Relaxed structures: InGaZnO4

One point defect at a time was put into InGaZnO4: Ga vacancy; In vacancy. The perfect cell has 28 atoms. Its lattice was held, and the atoms relaxed.

A neutral Ga vacancy in InGaZnO4 (R3m), 28-atom cell, spin-polarized, relaxed in PBEsol (VASP):
{"group": "R3m", "cell": {"a": 6.635, "c": 25.8}, "sites": [["Ga", "9b", 0.0013, 0.5006, 0.214], ["In", "3a", 0, 0, 0.0016], ["In", "9b", 0.0018, 0.5009, 0.9984], ["O", "3a", 0, 0, 0.1197], ["O", "3a", 0, 0, 0.2946], ["O", "3a", 0, 0, 0.7041], ["O", "3a", 0, 0, 0.8775], ["O", "9b", 0.1674, 0.3348, 0.042], ["O", "9b", 0.1676, 0.3351, 0.6232], ["O", "9b", 0.1701, 0.3402, 0.4669], ["O", "9b", 0.174, 0.3479, 0.2042], ["Zn", "3a", 0, 0, 0.7802], ["Zn", "9b", 0.0005, 0.5002, 0.7877]]}
